Computed properties of Co4BC (I422)

Co4BC was modelled from Ni4BC (I422; itself made from Ta2B by substitution) by replacing Ni by Co.

The geometry is from PBEsol (Quantum ESPRESSO, 45 Ry cutoff) under symmetry constraints. Single-point runs followed with WC (GPAW). Values from the machine-learned potential PET-OMat-S follow a separate relaxation.

Computing times, on virtual CPUs of a shared Intel Xeon server
Method | k-points | One run
PBEsol (Quantum ESPRESSO) | 12×12×12 | 2.5 min on 8 CPUs
WC (GPAW) | 12×12×12 | not given
PET-OMat-S | n/a | under 1 s on 1 CPU
One run is the wall time to compute the 6-atom cell from scratch, at fixed geometry with those k-points, plus any analysis of its bands, orbitals and charges, which differs between methods.

A machine-learned potential finds that this structure, once disturbed, distorts and gains at least 8 meV per atom. The formation energy's elemental references include diamond-cubic C. The density of states is a broadened average over interpolated bands, and can be 20% or more from the value at the Fermi level itself. Bulk Co4BC was computed with parallel spins. At its relaxed geometry under PBEsol, one antiparallel start ends about 60 meV per magnetic atom higher, and no other order was tried.

The crystal is tetragonal (I422). Its primitive cell in extended XYZ format, in Å:
6
Lattice="-2.4116 2.4116 2.1288 2.4116 -2.4116 2.1288 2.4116 2.4116 -2.1288" pbc="T T T"
B 0 0 2.129
C 0 0 0
Co -0.826 3.238 1.064
Co 1.586 -0.826 1.064
Co 0.826 1.586 1.064
Co 3.238 0.826 1.064

Method | Formation energy (eV/atom) | Spin moment per atom (μB) | Volume per atom (Å³) | Density of states at E_F (states/eV per atom)
PBEsol | 0.055 | 0.66 | 8.25 | 1.01
PET-OMat-S | 0.076 | n/a | 8.54 | n/a
WC | n/a | 0.58 | n/a | 1.10

It has no band gap in PBEsol, and the states at the Fermi level are mainly Co d. In VASP, PBEsol gives a spin moment per atom of 0.59 μB.

At 0 K, PET-OMat-S finds it unstable, with imaginary vibration at the zone centre (down to 29i cm⁻¹). In PBEsol it is unstable against its elements.